Relaxed structures: YAsO4

In YAsO4, every As atom was replaced by P or Sb. Each began in the structure of YAsO4, and the atoms and the lattice relaxed within its symmetry.

YSbO4 (I41/amd), relaxed in LDA (CP2K):
{"group": "I4_1/amd", "origin": 2, "cell": {"a": 7.137, "c": 6.677}, "sites": [["O", "16h", 0, 0.0619, 0.6774], ["Sb", "4a", 0, 0.25, 0.875], ["Y", "4b", 0, 0.25, 0.375]]}

YPO4 (I41/amd), held on the lattice of YAsO4, relaxed in r2SCAN (VASP):
{"group": "I4_1/amd", "origin": 2, "cell": {"a": 7.071, "c": 6.316}, "sites": [["O", "16h", 0, 0.0793, 0.7188], ["P", "4a", 0, 0.25, 0.875], ["Y", "4b", 0, 0.25, 0.375]]}

YPO4 (I41/amd), held on the lattice of YAsO4, relaxed in PBEsol (VASP):
{"group": "I4_1/amd", "origin": 2, "cell": {"a": 7.064, "c": 6.298}, "sites": [["O", "16h", 0, 0.0784, 0.7164], ["P", "4a", 0, 0.25, 0.875], ["Y", "4b", 0, 0.25, 0.375]]}

YPO4 (I41/amd), held on the lattice of YAsO4, relaxed in LDA (CP2K):
{"group": "I4_1/amd", "origin": 2, "cell": {"a": 6.974, "c": 6.232}, "sites": [["O", "16h", 0, 0.0776, 0.7151], ["P", "4a", 0, 0.25, 0.875], ["Y", "4b", 0, 0.25, 0.375]]}
